Relaxed structures: MnGaAl2

In MnGaAl2, every Ga atom was replaced by In, Tl or Pb. Each began in the structure of MnGaAl2, and the atoms and the lattice relaxed within its symmetry.

MnGaAl2 (I4/mmm), spin-polarized, relaxed in HISS (our DFT code) (doubtful):
{"group": "I4/mmm", "cell": {"a": 3.932, "c": 8.346}, "sites": [["Al", "4d", 0, 0.5, 0.25], ["Ga", "2b", 0, 0, 0.5], ["Mn", "2a", 0, 0, 0]]}

MnInAl2 (I4/mmm), spin-polarized, relaxed in r2SCAN (our DFT code):
{"group": "I4/mmm", "cell": {"a": 4.007, "c": 8.506}, "sites": [["Al", "4d", 0, 0.5, 0.25], ["In", "2b", 0, 0, 0.5], ["Mn", "2a", 0, 0, 0]]}

MnInAl2 (I4/mmm), spin-polarized, relaxed in HISS (our DFT code) (doubtful):
{"group": "I4/mmm", "cell": {"a": 4.117, "c": 8.711}, "sites": [["Al", "4d", 0, 0.5, 0.25], ["In", "2b", 0, 0, 0.5], ["Mn", "2a", 0, 0, 0]]}

MnInAl2 (I4/mmm), spin-polarized, relaxed in HSE06 (our DFT code):
{"group": "I4/mmm", "cell": {"a": 4.106, "c": 8.688}, "sites": [["Al", "4d", 0, 0.5, 0.25], ["In", "2b", 0, 0, 0.5], ["Mn", "2a", 0, 0, 0]]}

MnTlAl2 (I4/mmm), spin-polarized, not the ground state, relaxed in PBEsol (our DFT code):
{"group": "I4/mmm", "cell": {"a": 3.967, "c": 8.348}, "sites": [["Al", "4d", 0, 0.5, 0.25], ["Mn", "2a", 0, 0, 0], ["Tl", "2b", 0, 0, 0.5]]}

MnTlAl2 (I4/mmm), spin-polarized, not the ground state, relaxed in HISS (our DFT code):
{"group": "I4/mmm", "cell": {"a": 4.138, "c": 9.047}, "sites": [["Al", "4d", 0, 0.5, 0.25], ["Mn", "2a", 0, 0, 0], ["Tl", "2b", 0, 0, 0.5]]}

MnTlAl2 (I4/mmm), spin-polarized, not the ground state, relaxed in HSE06 (our DFT code):
{"group": "I4/mmm", "cell": {"a": 4.13, "c": 9.025}, "sites": [["Al", "4d", 0, 0.5, 0.25], ["Mn", "2a", 0, 0, 0], ["Tl", "2b", 0, 0, 0.5]]}

MnPbAl2 (I4/mmm), spin-polarized, unstable to distortion according to a learned potential, relaxed in PBEsol (our DFT code):
{"group": "I4/mmm", "cell": {"a": 4.033, "c": 8.776}, "sites": [["Al", "4d", 0, 0.5, 0.25], ["Mn", "2a", 0, 0, 0], ["Pb", "2b", 0, 0, 0.5]]}

MnPbAl2 (I4/mmm), spin-polarized, unstable to distortion according to a learned potential, relaxed in HISS (our DFT code):
{"group": "I4/mmm", "cell": {"a": 4.156, "c": 9.332}, "sites": [["Al", "4d", 0, 0.5, 0.25], ["Mn", "2a", 0, 0, 0], ["Pb", "2b", 0, 0, 0.5]]}

MnPbAl2 (I4/mmm), spin-polarized, unstable to distortion according to a learned potential, relaxed in HSE06 (our DFT code):
{"group": "I4/mmm", "cell": {"a": 4.142, "c": 9.331}, "sites": [["Al", "4d", 0, 0.5, 0.25], ["Mn", "2a", 0, 0, 0], ["Pb", "2b", 0, 0, 0.5]]}

MnPbAl2 (I4/mmm), spin-polarized, unstable to distortion according to a learned potential, relaxed in LDA (CP2K):
{"group": "I4/mmm", "cell": {"a": 3.988, "c": 8.632}, "sites": [["Al", "4d", 0, 0.5, 0.25], ["Mn", "2a", 0, 0, 0], ["Pb", "2b", 0, 0, 0.5]]}

MnPbAl2 (I4/mmm), held on the lattice of MnGaAl2, spin-polarized, relaxed in r2SCAN (our DFT code):
{"group": "I4/mmm", "cell": {"a": 3.794, "c": 7.968}, "sites": [["Al", "4d", 0, 0.5, 0.25], ["Mn", "2a", 0, 0, 0], ["Pb", "2b", 0, 0, 0.5]]}

MnPbAl2 (I4/mmm), held on the lattice of MnGaAl2, spin-polarized, relaxed in PBEsol (our DFT code):
{"group": "I4/mmm", "cell": {"a": 3.737, "c": 7.866}, "sites": [["Al", "4d", 0, 0.5, 0.25], ["Mn", "2a", 0, 0, 0], ["Pb", "2b", 0, 0, 0.5]]}

MnPbAl2 (I4/mmm), held on the lattice of MnGaAl2, spin-polarized, relaxed in HISS (our DFT code) (doubtful):
{"group": "I4/mmm", "cell": {"a": 3.932, "c": 8.344}, "sites": [["Al", "4d", 0, 0.5, 0.25], ["Mn", "2a", 0, 0, 0], ["Pb", "2b", 0, 0, 0.5]]}

MnPbAl2 (I4/mmm), held on the lattice of MnGaAl2, spin-polarized, relaxed in HSE06 (our DFT code) (doubtful):
{"group": "I4/mmm", "cell": {"a": 3.918, "c": 8.321}, "sites": [["Al", "4d", 0, 0.5, 0.25], ["Mn", "2a", 0, 0, 0], ["Pb", "2b", 0, 0, 0.5]]}
